Relaxed structures: Pd2Ni2GeSi3

Biaxial strain was applied to Pd2Ni2GeSi3 in the (001) plane. Positive strain is tensile. Indices refer to the conventional cell of the ordered crystal (Pm). The atoms and the rest of the lattice relaxed, so that the only stress is the imposed one.

Pd2Ni2GeSi3 (Pm), -1.5% biaxial strain in the (001) plane, relaxed in PBEsol (VASP):
{"group": "Pm", "cell": {"a": 5.32, "b": 3.369, "c": 5.994, "beta": 90.15}, "sites": [["Ge", "1a", 0.667, 0, 0.9176], ["Ni", "1a", 0.009, 0, 0.1982], ["Ni", "1b", 0.4908, 0.5, 0.6835], ["Pd", "1a", 0.51, 0, 0.3163], ["Pd", "1b", 0.9991, 0.5, 0.8082], ["Si", "1a", 0.1842, 0, 0.5729], ["Si", "1b", 0.309, 0.5, 0.0828], ["Si", "1b", 0.8309, 0.5, 0.4204]]}

Pd2Ni2GeSi3 (Pm), +1.5% biaxial strain in the (001) plane, relaxed in PBEsol (VASP):
{"group": "Pm", "cell": {"a": 5.482, "b": 3.472, "c": 5.778, "beta": 90.08}, "sites": [["Ge", "1a", 0.6714, 0, 0.0907], ["Ni", "1a", 0.0085, 0, 0.8021], ["Ni", "1b", 0.489, 0.5, 0.3145], ["Pd", "1a", 0.5093, 0, 0.6812], ["Pd", "1b", 0.9993, 0.5, 0.1881], ["Si", "1a", 0.1816, 0, 0.4226], ["Si", "1b", 0.3134, 0.5, 0.9141], ["Si", "1b", 0.8274, 0.5, 0.5866]]}

Pd2Ni2GeSi3 (Pm), +3% biaxial strain in the (001) plane, relaxed in PBEsol (VASP):
{"group": "Pm", "cell": {"a": 5.563, "b": 3.523, "c": 5.683, "beta": 90.19}, "sites": [["Ge", "1a", 0.6736, 0, 0.0951], ["Ni", "1a", 0.0075, 0, 0.8017], ["Ni", "1b", 0.4889, 0.5, 0.3135], ["Pd", "1a", 0.5085, 0, 0.6804], ["Pd", "1b", 0, 0.5, 0.1867], ["Si", "1a", 0.1805, 0, 0.4204], ["Si", "1b", 0.3152, 0.5, 0.9123], ["Si", "1b", 0.8258, 0.5, 0.59]]}

Pd2Ni2GeSi3 (Pm), +3% biaxial strain in the (001) plane, other dimensions held, relaxed in PBEsol (VASP):
{"group": "Pm", "cell": {"a": 5.563, "b": 3.523, "c": 5.883, "beta": 90.03}, "sites": [["Ge", "1a", 0.6746, 0, 0.9101], ["Ni", "1a", 0.006, 0, 0.2012], ["Ni", "1b", 0.4919, 0.5, 0.6863], ["Pd", "1a", 0.5062, 0, 0.3164], ["Pd", "1b", 0.0026, 0.5, 0.8088], ["Si", "1a", 0.184, 0, 0.5771], ["Si", "1b", 0.311, 0.5, 0.0857], ["Si", "1b", 0.8237, 0.5, 0.4144]]}
